Relaxed structures: Ge4SSeTe2

In Ge4SSeTe2, every Ge atom was replaced by Cd, Sn or Pb. Each began in the structure of Ge4SSeTe2, and the atoms and the lattice relaxed within its symmetry.

Ge4SSeTe2 (Pm), relaxed in r2SCAN+rVV10 (our DFT code):
{"group": "Pm", "cell": {"a": 4.624, "b": 3.924, "c": 11.234, "beta": 90.51}, "sites": [["Ge", "1a", 0.5698, 0, 0.3605], ["Ge", "1a", 0.9264, 0, 0.8749], ["Ge", "1b", 0.1531, 0.5, 0.1192], ["Ge", "1b", 0.3647, 0.5, 0.6225], ["S", "1a", 0.4795, 0, 0.1512], ["Se", "1a", 0.0073, 0, 0.6521], ["Te", "1b", 0.5184, 0.5, 0.8628], ["Te", "1b", 0.9807, 0.5, 0.3568]]}

Ge4SSeTe2 (Pm), relaxed in LDA (CP2K):
{"group": "Pm", "cell": {"a": 4.376, "b": 3.932, "c": 10.966, "beta": 90.5}, "sites": [["Ge", "1a", 0.5578, 0, 0.3605], ["Ge", "1a", 0.9377, 0, 0.8794], ["Ge", "1b", 0.1549, 0.5, 0.1149], ["Ge", "1b", 0.3632, 0.5, 0.6171], ["S", "1a", 0.498, 0, 0.1468], ["Se", "1a", 0.988, 0, 0.6506], ["Te", "1b", 0.5078, 0.5, 0.8674], ["Te", "1b", 0.9925, 0.5, 0.3633]]}

Cd4SSeTe2 (Pmm2), unstable to distortion according to a learned potential, relaxed in r2SCAN+rVV10 (our DFT code) (doubtful: two programs disagree under rVV10):
{"group": "Pmm2", "cell": {"a": 4.255, "b": 11.124, "c": 4.302}, "sites": [["Cd", "1c", 0.5, 0, 0.3507], ["Cd", "1d", 0.5, 0.5, 0.39], ["Cd", "2g", 0, 0.256, 0.7107], ["S", "1b", 0, 0.5, 0.7236], ["Se", "1a", 0, 0, 0.738], ["Te", "2h", 0.5, 0.2536, 0.1881]]}

Sn4SSeTe2 (Pm), relaxed in r2SCAN+rVV10 (our DFT code):
{"group": "Pm", "cell": {"a": 4.74, "b": 4.216, "c": 11.764, "beta": 90.36}, "sites": [["S", "1a", 0.5002, 0, 0.1509], ["Se", "1a", 0.9864, 0, 0.6511], ["Sn", "1a", 0.5653, 0, 0.3696], ["Sn", "1a", 0.9299, 0, 0.8818], ["Sn", "1b", 0.1608, 0.5, 0.1123], ["Sn", "1b", 0.3574, 0.5, 0.6126], ["Te", "1b", 0.5, 0.5, 0.8625], ["Te", "1b", 0, 0.5, 0.3592]]}

Pb4SSeTe2 (Pm), relaxed in r2SCAN+rVV10 (our DFT code):
{"group": "Pm", "cell": {"a": 4.527, "b": 4.424, "c": 12.741, "beta": 90.65}, "sites": [["Pb", "1a", 0.738, 0, 0.3551], ["Pb", "1a", 0.7434, 0, 0.8632], ["Pb", "1b", 0.2904, 0.5, 0.6263], ["Pb", "1b", 0.3147, 0.5, 0.1267], ["S", "1a", 0.7156, 0, 0.134], ["Se", "1a", 0.7331, 0, 0.6327], ["Te", "1b", 0.2293, 0.5, 0.3804], ["Te", "1b", 0.2354, 0.5, 0.8815]]}

Pb4SSeTe2 (Pm), relaxed in LDA (CP2K):
{"group": "Pm", "cell": {"a": 4.418, "b": 4.329, "c": 12.468, "beta": 90.61}, "sites": [["Pb", "1a", 0.7377, 0, 0.354], ["Pb", "1a", 0.7444, 0, 0.8631], ["Pb", "1b", 0.292, 0.5, 0.6263], ["Pb", "1b", 0.3109, 0.5, 0.1265], ["S", "1a", 0.7186, 0, 0.1325], ["Se", "1a", 0.7365, 0, 0.6323], ["Te", "1b", 0.2265, 0.5, 0.3821], ["Te", "1b", 0.2334, 0.5, 0.8831]]}

Sn4SSeTe2 (Pm), held on the lattice of Ge4SSeTe2, relaxed in r2SCAN+rVV10 (our DFT code):
{"group": "Pm", "cell": {"a": 4.624, "b": 3.928, "c": 11.284, "beta": 90.44}, "sites": [["S", "1a", 0.5115, 0, 0.1483], ["Se", "1a", 0.977, 0, 0.648], ["Sn", "1a", 0.5454, 0, 0.3764], ["Sn", "1a", 0.9481, 0, 0.8878], ["Sn", "1b", 0.1461, 0.5, 0.1079], ["Sn", "1b", 0.3741, 0.5, 0.6069], ["Te", "1b", 0.002, 0.5, 0.361], ["Te", "1b", 0.4958, 0.5, 0.8638]]}
